Relaxed structures: IrTe2

The outermost plane of Te on both faces of a (100) film of IrTe2 was replaced by S or Se. The film has 9 atoms in its cell. They relaxed, at the in-plane lattice that an earlier step gave it.

A (100) film of IrTe2, about 10 Å thick, relaxed in PBE (Quantum ESPRESSO):
9
Lattice="4.0627 0 0 0 5.4181 0 0 0 21.8343" pbc="T T F"
Te 2.031 1.322 6.624
Ir 0 0.057 7.778
Te 2.031 3.879 8.396
Te 0 1.255 10.054
Ir 2.031 2.773 10.917
Te 0 4.291 11.78
Te 2.031 1.667 13.438
Ir 0 0.071 14.056
Te 2.031 4.224 15.21

A (100) film of IrTe2, about 10 Å thick, with S for the outermost Te, relaxed in PBE (Quantum ESPRESSO):
9
Lattice="4.0627 0 0 0 5.4181 0 0 0 21.527" pbc="T T F"
S 2.031 0.992 6.796
Ir 0 0.12 7.647
Te 2.031 3.804 8.186
Te 0 1.273 9.921
Ir 2.031 2.773 10.763
Te 0 4.273 11.606
Te 2.031 1.742 13.341
Ir 0 0.007 13.88
S 2.031 4.554 14.731

A (100) film of IrTe2, about 10 Å thick, with Se for the outermost Te, relaxed in PBE (Quantum ESPRESSO):
9
Lattice="4.0627 0 0 0 5.4181 0 0 0 21.527" pbc="T T F"
Se 2.031 1.203 6.657
Ir 0 0.084 7.642
Te 2.031 3.858 8.216
Te 0 1.258 9.911
Ir 2.031 2.773 10.763
Te 0 4.288 11.616
Te 2.031 1.688 13.311
Ir 0 0.044 13.885
Se 2.031 4.343 14.87
